Relaxed structures: In5GaSb6

In In5GaSb6, one In atom in 15 (site 2 of 3) was replaced by Sn or Pb. All runs used one cell of 36 atoms, in which the atoms and the lattice relaxed.

In5GaSb6 (P1), relaxed in PBEsol:
36
Lattice="4.3328 -3.2399 8.6373 -2.879 6.4565 8.6238 -7.2249 -9.7062 0.0069" pbc="T T T"
Sb -0.706 0.606 2.062
Sb -3.608 -2.682 3.593
In -1.445 -4.313 4.322
In -1.441 2.154 4.315
Sb -6.499 -5.92 5.039
Sb 0.722 -2.681 5.039
In -4.324 -7.546 5.809
In -4.319 -1.078 5.802
Sb -2.181 -5.867 6.571
Sb -2.176 0.6 6.564
In -0.021 -7.554 7.239
In -7.237 -4.325 7.232
In -0.017 -1.086 7.232
Sb -4.965 -2.806 7.944
Sb -4.969 -9.274 7.95
Ga -2.891 -10.791 8.644
Ga -2.887 -4.323 8.637
Ga -2.882 2.144 8.63
Sb -0.81 -9.271 9.327
Sb -0.805 -2.804 9.32
Sb -0.801 3.664 9.313
In -5.756 -7.56 10.041
In 1.464 -4.321 10.041
In -5.752 -1.092 10.034
Sb -3.594 -5.873 10.7
Sb -3.589 0.595 10.693
In -1.453 -7.549 11.472
In -8.669 -4.32 11.466
In -1.449 -1.081 11.466
Sb -6.492 -2.693 12.224
Sb 0.729 0.546 12.224
In -4.328 -4.324 12.952
Sb -2.161 -2.692 13.67
In 0.018 2.149 14.432
Sb -5.064 -5.878 15.202
Sb -0.628 0.421 16.574

Sn substituting for In (site 2 of 3) in In5GaSb6 (P1), 1 in 15, relaxed in PBEsol:
36
Lattice="4.3019 -3.2063 8.6831 -2.8832 6.4758 8.7143 -7.2427 -9.725 -0.0032" pbc="T T T"
Sb -0.703 0.61 2.087
Sb -3.619 -2.672 3.614
In -1.457 -4.31 4.348
In -1.442 2.14 4.354
Sb -6.521 -5.94 5.071
Sb 0.694 -2.652 5.075
In -4.318 -1.099 5.843
In -4.331 -7.546 5.868
Sb -2.211 -5.839 6.617
Sb -2.21 0.622 6.621
In -0.064 -7.536 7.295
In -7.235 -4.344 7.272
In -0.042 -1.064 7.28
Sb -5.02 -9.253 8.008
Sb -4.996 -2.787 8.005
Ga -2.936 -10.761 8.708
Ga -2.902 -4.287 8.686
Ga -2.9 2.159 8.698
Sb -0.855 -9.241 9.394
Sb -0.823 -2.774 9.383
Sb -0.827 3.7 9.381
In -5.82 -7.563 10.117
In 1.448 -4.301 10.094
In -5.747 -1.074 10.107
Sb -3.634 -5.86 10.749
Sb -3.619 0.642 10.786
In -1.484 -1.051 11.518
In -1.48 -7.532 11.562
In -1.457 5.383 11.558
Sb -6.544 -2.651 12.321
Sb 0.691 0.572 12.32
Sn -4.356 -4.308 13.054
Sb -2.183 -2.624 13.78
In -0.023 2.176 14.523
Sb -5.132 -5.858 15.35
Sb -0.671 0.479 16.692

Pb substituting for In (site 2 of 3) in In5GaSb6 (P1), 1 in 15, relaxed in PBEsol:
36
Lattice="4.3221 -3.2155 8.6925 -2.8861 6.4807 8.7133 -7.2538 -9.7302 -0.0061" pbc="T T T"
Sb -0.728 0.615 2.112
Sb -3.628 -2.676 3.616
In -1.455 -4.308 4.333
In -1.446 2.149 4.379
Sb -6.54 -5.922 5.073
Sb 0.702 -2.662 5.074
In -4.308 -1.09 5.849
In -4.351 -7.535 5.86
Sb -2.199 -5.852 6.591
Sb -2.192 0.617 6.641
In -0.049 -7.537 7.3
In -7.251 -4.348 7.293
In -0.025 -1.076 7.284
Sb -5.012 -9.273 7.995
Sb -4.996 -2.796 8
Ga -2.94 -10.781 8.739
Ga -2.893 -4.301 8.657
Ga -2.898 2.163 8.707
Sb -0.838 -9.264 9.384
Sb -0.822 -2.783 9.385
Sb -0.814 3.687 9.401
In -5.806 -7.581 10.103
In 1.449 -4.302 10.109
In -5.752 -1.073 10.094
Sb -3.604 -5.902 10.686
Sb -3.613 0.631 10.785
In -1.463 -7.552 11.55
In -1.455 -1.039 11.52
In -1.471 5.397 11.556
Sb -6.601 -2.614 12.299
Sb 0.722 0.58 12.328
Pb -4.353 -4.32 13.064
Sb -2.113 -2.589 13.799
In -0.027 2.163 14.542
Sb -5.156 -5.912 15.427
Sb -0.66 0.471 16.719
